Zn2SiSe4 (I-42d)

This crystal was built from Zn2SiO4 (I-42d) by replacing O by Se.

Structure relaxed by HSE06 in the program VASP. Also run on that structure: MS0 (VASP). Relaxed separately: r2SCAN (VASP) and the machine-learned potential SevenNet-0.

Computing times, on virtual CPUs of a shared Intel Xeon server
Method | k-points | One run
HSE06 (VASP) | 2×2×2 | 4.9 min on 6 CPUs
r2SCAN (VASP) | 5×5×5 | 4.4 min on 8 CPUs
MS0 (VASP) | 5×5×5 | 4.5 min on 6 CPUs
sX-LDA (VASP) | 3×3×3 | 8.8 min on 16 CPUs
SevenNet-0 | n/a | under 1 s on 1 CPU
One run is the wall time to compute the 14-atom cell from scratch, at fixed geometry with those k-points, plus any analysis of its bands, orbitals and charges, which differs between methods. Semilocal runs correct the energies, forces and stresses of HSE06 (VASP) for a coarse k-mesh, and a single run's time leaves them out.

MS0 is the first meta-GGA “made simple”. MS0 typically makes a semiconductor's gap 0.6 eV too narrow. The HSE06 k-mesh is coarse, which can put its gap about 0.05 eV off.

Property | Method and value
Band gap (eV) | HSE06 gives 2.38, r2SCAN gives 1.76, MS0 gives 1.88
Formation energy (eV/atom) | HSE06 gives −0.589, r2SCAN gives −0.577, SevenNet-0 gives −0.490
Volume per atom (Å³) | HSE06 gives 23.55, r2SCAN gives 23.32, SevenNet-0 gives 24.35
Bulk modulus (GPa) | SevenNet-0 gives 33
Harmonic-mean electron mass (m_e) | r2SCAN gives 0.370
Harmonic-mean hole mass (m_e) | r2SCAN gives 1.27

At 0 K, SevenNet-0 finds no imaginary vibration at the zone centre.

Tetragonal, I-42d (No. 122), with a = 8.825 Å, c = 8.467 Å
Se 16e (0.227, 0.007, 0.128)
Si 4a (0, 0, 0)
Zn 8d (1/4, 0.167, 0.375)

Zn has 4 Se at 2.45 to 2.53 Å; Si has 4 Se at 2.28 Å.